Relaxed structures: In4PAs3

Biaxial strain was applied to In4PAs3 in the (0001) plane. Positive strain is tensile. Indices refer to the conventional cell of the ordered crystal (R3m). On the cubic axes of the simpler crystal in which P and As aren't told apart, (0001) is of the type {111}. The atoms and the rest of the lattice relaxed, so that the only stress is the imposed one.

In4PAs3 (R3m), relaxed in LAK (VASP):
{"group": "R3m", "cell": {"a": 4.35, "c": 42.625}, "sites": [["As", "3a", 0, 0, 0.2488], ["As", "3a", 0, 0, 0.751], ["As", "3a", 0, 0, 0.9999], ["In", "3a", 0, 0, 0.1858], ["In", "3a", 0, 0, 0.4394], ["In", "3a", 0, 0, 0.688], ["In", "3a", 0, 0, 0.9369], ["P", "3a", 0, 0, 0.5002]]}

In4PAs3 (R3m), relaxed in PBE+D3(BJ) (SIESTA):
{"group": "R3m", "cell": {"a": 4.31, "c": 42.222}, "sites": [["As", "3a", 0, 0, 0.2488], ["As", "3a", 0, 0, 0.7511], ["As", "3a", 0, 0, 0.9999], ["In", "3a", 0, 0, 0.1857], ["In", "3a", 0, 0, 0.4393], ["In", "3a", 0, 0, 0.6881], ["In", "3a", 0, 0, 0.9369], ["P", "3a", 0, 0, 0.5003]]}

In4PAs3 (R3m), +1.5% biaxial strain in the (0001) plane, relaxed in PBEsol (VASP):
{"group": "R3m", "cell": {"a": 4.334, "c": 41.443}, "sites": [["As", "3a", 0, 0, 0.0003], ["As", "3a", 0, 0, 0.2492], ["As", "3a", 0, 0, 0.7514], ["In", "3a", 0, 0, 0.1855], ["In", "3a", 0, 0, 0.4389], ["In", "3a", 0, 0, 0.6877], ["In", "3a", 0, 0, 0.9366], ["P", "3a", 0, 0, 0.5005]]}

In4PAs3 (R3m), +1.5% biaxial strain in the (0001) plane, relaxed in LAK (VASP):
{"group": "R3m", "cell": {"a": 4.415, "c": 42.309}, "sites": [["As", "3a", 0, 0, 0.2486], ["As", "3a", 0, 0, 0.7509], ["As", "3a", 0, 0, 0.9998], ["In", "3a", 0, 0, 0.0635], ["In", "3a", 0, 0, 0.3122], ["In", "3a", 0, 0, 0.5611], ["In", "3a", 0, 0, 0.8143], ["P", "3a", 0, 0, 0.4996]]}

In4PAs3 (R3m), +1.5% biaxial strain in the (0001) plane, relaxed in PBE+D3(BJ) (SIESTA):
{"group": "R3m", "cell": {"a": 4.375, "c": 41.829}, "sites": [["As", "3a", 0, 0, 0.0003], ["As", "3a", 0, 0, 0.2492], ["As", "3a", 0, 0, 0.7514], ["In", "3a", 0, 0, 0.1854], ["In", "3a", 0, 0, 0.4389], ["In", "3a", 0, 0, 0.6877], ["In", "3a", 0, 0, 0.9366], ["P", "3a", 0, 0, 0.5006]]}

In4PAs3 (R3m), +3% biaxial strain in the (0001) plane, relaxed in PBEsol (VASP):
{"group": "R3m", "cell": {"a": 4.398, "c": 41.088}, "sites": [["As", "3a", 0, 0, 0.0006], ["As", "3a", 0, 0, 0.2495], ["As", "3a", 0, 0, 0.7517], ["In", "3a", 0, 0, 0.1852], ["In", "3a", 0, 0, 0.4385], ["In", "3a", 0, 0, 0.6874], ["In", "3a", 0, 0, 0.9363], ["P", "3a", 0, 0, 0.5008]]}

In4PAs3 (R3m), +3% biaxial strain in the (0001) plane, relaxed in LAK (VASP):
{"group": "R3m", "cell": {"a": 4.481, "c": 42.01}, "sites": [["As", "3a", 0, 0, 0.2484], ["As", "3a", 0, 0, 0.7506], ["As", "3a", 0, 0, 0.9996], ["In", "3a", 0, 0, 0.0637], ["In", "3a", 0, 0, 0.3124], ["In", "3a", 0, 0, 0.5614], ["In", "3a", 0, 0, 0.8145], ["P", "3a", 0, 0, 0.4995]]}

In4PAs3 (R3m), +3% biaxial strain in the (0001) plane, relaxed in PBE+D3(BJ) (SIESTA):
{"group": "R3m", "cell": {"a": 4.44, "c": 41.476}, "sites": [["As", "3a", 0, 0, 0.2483], ["As", "3a", 0, 0, 0.7505], ["As", "3a", 0, 0, 0.9994], ["In", "3a", 0, 0, 0.0637], ["In", "3a", 0, 0, 0.3126], ["In", "3a", 0, 0, 0.5614], ["In", "3a", 0, 0, 0.8149], ["P", "3a", 0, 0, 0.4992]]}

In4PAs3 (R3m), +4.5% biaxial strain in the (0001) plane, relaxed in PBEsol (VASP):
{"group": "R3m", "cell": {"a": 4.462, "c": 40.754}, "sites": [["As", "3a", 0, 0, 0.2481], ["As", "3a", 0, 0, 0.7502], ["As", "3a", 0, 0, 0.9991], ["In", "3a", 0, 0, 0.064], ["In", "3a", 0, 0, 0.3129], ["In", "3a", 0, 0, 0.5618], ["In", "3a", 0, 0, 0.815], ["P", "3a", 0, 0, 0.499]]}

In4PAs3 (R3m), +4.5% biaxial strain in the (0001) plane, relaxed in LAK (VASP):
{"group": "R3m", "cell": {"a": 4.546, "c": 41.737}, "sites": [["As", "3a", 0, 0, 0.0007], ["As", "3a", 0, 0, 0.2497], ["As", "3a", 0, 0, 0.7518], ["In", "3a", 0, 0, 0.1853], ["In", "3a", 0, 0, 0.4384], ["In", "3a", 0, 0, 0.6873], ["In", "3a", 0, 0, 0.9361], ["P", "3a", 0, 0, 0.5007]]}

In4PAs3 (R3m), +4.5% biaxial strain in the (0001) plane, relaxed in PBE+D3(BJ) (SIESTA):
{"group": "R3m", "cell": {"a": 4.505, "c": 41.125}, "sites": [["As", "3a", 0, 0, 0.0009], ["As", "3a", 0, 0, 0.2499], ["As", "3a", 0, 0, 0.752], ["In", "3a", 0, 0, 0.1849], ["In", "3a", 0, 0, 0.4382], ["In", "3a", 0, 0, 0.6871], ["In", "3a", 0, 0, 0.936], ["P", "3a", 0, 0, 0.5011]]}

In4PAs3 (R3m), +4.5% biaxial strain in the (0001) plane, other dimensions held, relaxed in PBEsol (VASP):
{"group": "R3m", "cell": {"a": 4.462, "c": 41.832}, "sites": [["As", "3a", 0, 0, 0.2484], ["As", "3a", 0, 0, 0.7505], ["As", "3a", 0, 0, 0.9995], ["In", "3a", 0, 0, 0.0636], ["In", "3a", 0, 0, 0.3125], ["In", "3a", 0, 0, 0.5614], ["In", "3a", 0, 0, 0.8146], ["P", "3a", 0, 0, 0.4995]]}

In4PAs3 (R3m), +4.5% biaxial strain in the (0001) plane, other dimensions held, relaxed in LAK (VASP):
{"group": "R3m", "cell": {"a": 4.546, "c": 42.624}, "sites": [["As", "3a", 0, 0, 0.0004], ["As", "3a", 0, 0, 0.2494], ["As", "3a", 0, 0, 0.7516], ["In", "3a", 0, 0, 0.1856], ["In", "3a", 0, 0, 0.4387], ["In", "3a", 0, 0, 0.6877], ["In", "3a", 0, 0, 0.9363], ["P", "3a", 0, 0, 0.5004]]}

In4PAs3 (R3m), +4.5% biaxial strain in the (0001) plane, other dimensions held, relaxed in PBE+D3(BJ) (SIESTA):
{"group": "R3m", "cell": {"a": 4.505, "c": 42.221}, "sites": [["As", "3a", 0, 0, 0.0005], ["As", "3a", 0, 0, 0.2495], ["As", "3a", 0, 0, 0.7516], ["In", "3a", 0, 0, 0.1853], ["In", "3a", 0, 0, 0.4386], ["In", "3a", 0, 0, 0.6875], ["In", "3a", 0, 0, 0.9364], ["P", "3a", 0, 0, 0.5006]]}
